Relaxed structures: Pd2AuSnSb

One point defect at a time was put into Pd2AuSnSb: Sb vacancy; Au-on-Sb antisite. The perfect cell has 30 atoms. Its lattice was held, and the atoms relaxed.

Pd2AuSnSb (P3m1), relaxed in PBEsol:
{"group": "P3m1", "cell": {"a": 4.467, "c": 5.611}, "sites": [["Au", "1b", "1/3", "2/3", 0.9877], ["Pd", "1a", 0, 0, 0.2204], ["Pd", "1b", "1/3", "2/3", 0.4977], ["Sb", "1a", 0, 0, 0.7338], ["Sn", "1c", "2/3", "1/3", 0.3103]]}

A neutral Sb vacancy in Pd2AuSnSb (P3m1), 30-atom cell, relaxed in r2SCAN:
{"group": "P31m", "cell": {"a": 7.78, "c": 11.348}, "sites": [["Au", "3c", 0, 0.6774, 0.5071], ["Au", "3c", 0, 0.6926, 0.0078], ["Pd", "1a", 0, 0, 0.3807], ["Pd", "1a", 0, 0, 0.8548], ["Pd", "2b", "1/3", "2/3", 0.3954], ["Pd", "2b", "1/3", "2/3", 0.8921], ["Pd", "3c", 0, 0.638, 0.7515], ["Pd", "3c", 0, 0.65, 0.2507], ["Sb", "1a", 0, 0, 0.6224], ["Sb", "2b", "1/3", "2/3", 0.1329], ["Sb", "2b", "1/3", "2/3", 0.6357], ["Sn", "3c", 0, 0.3253, 0.3306], ["Sn", "3c", 0, 0.3283, 0.8678]]}

A neutral Sb vacancy in Pd2AuSnSb (P3m1), 30-atom cell, relaxed in PBEsol:
{"group": "P31m", "cell": {"a": 7.737, "c": 11.223}, "sites": [["Au", "3c", 0, 0.3334, 0.9922], ["Au", "3c", 0, 0.3417, 0.4936], ["Pd", "1a", 0, 0, 0.1049], ["Pd", "1a", 0, 0, 0.5984], ["Pd", "2b", "1/3", "2/3", 0.1208], ["Pd", "2b", "1/3", "2/3", 0.6131], ["Pd", "3c", 0, 0.3324, 0.2478], ["Pd", "3c", 0, 0.3486, 0.7473], ["Sb", "1a", 0, 0, 0.359], ["Sb", "2b", "1/3", "2/3", 0.3684], ["Sb", "2b", "1/3", "2/3", 0.8709], ["Sn", "3c", 0, 0.671, 0.1406], ["Sn", "3c", 0, 0.6804, 0.6701]]}

A neutral Au-on-Sb antisite in Pd2AuSnSb (P3m1), 30-atom cell, relaxed in r2SCAN:
{"group": "P31m", "cell": {"a": 7.78, "c": 11.348}, "sites": [["Au", "1a", 0, 0, 0.141], ["Au", "3c", 0, 0.6655, 0.5068], ["Au", "3c", 0, 0.6778, 0.0086], ["Pd", "1a", 0, 0, 0.395], ["Pd", "1a", 0, 0, 0.8863], ["Pd", "2b", "1/3", "2/3", 0.3906], ["Pd", "2b", "1/3", "2/3", 0.8871], ["Pd", "3c", 0, 0.6519, 0.2524], ["Pd", "3c", 0, 0.6608, 0.7513], ["Sb", "1a", 0, 0, 0.6362], ["Sb", "2b", "1/3", "2/3", 0.1301], ["Sb", "2b", "1/3", "2/3", 0.633], ["Sn", "3c", 0, 0.3238, 0.3306], ["Sn", "3c", 0, 0.3317, 0.8537]]}

A neutral Au-on-Sb antisite in Pd2AuSnSb (P3m1), 30-atom cell, relaxed in PBEsol:
{"group": "P31m", "cell": {"a": 7.737, "c": 11.223}, "sites": [["Au", "1a", 0, 0, 0.8578], ["Au", "3c", 0, 0.3233, 0.9915], ["Au", "3c", 0, 0.3361, 0.4936], ["Pd", "1a", 0, 0, 0.1115], ["Pd", "1a", 0, 0, 0.6032], ["Pd", "2b", "1/3", "2/3", 0.1144], ["Pd", "2b", "1/3", "2/3", 0.611], ["Pd", "3c", 0, 0.3374, 0.2481], ["Pd", "3c", 0, 0.3477, 0.7474], ["Sb", "1a", 0, 0, 0.3626], ["Sb", "2b", "1/3", "2/3", 0.3676], ["Sb", "2b", "1/3", "2/3", 0.8702], ["Sn", "3c", 0, 0.6681, 0.1456], ["Sn", "3c", 0, 0.6769, 0.6699]]}
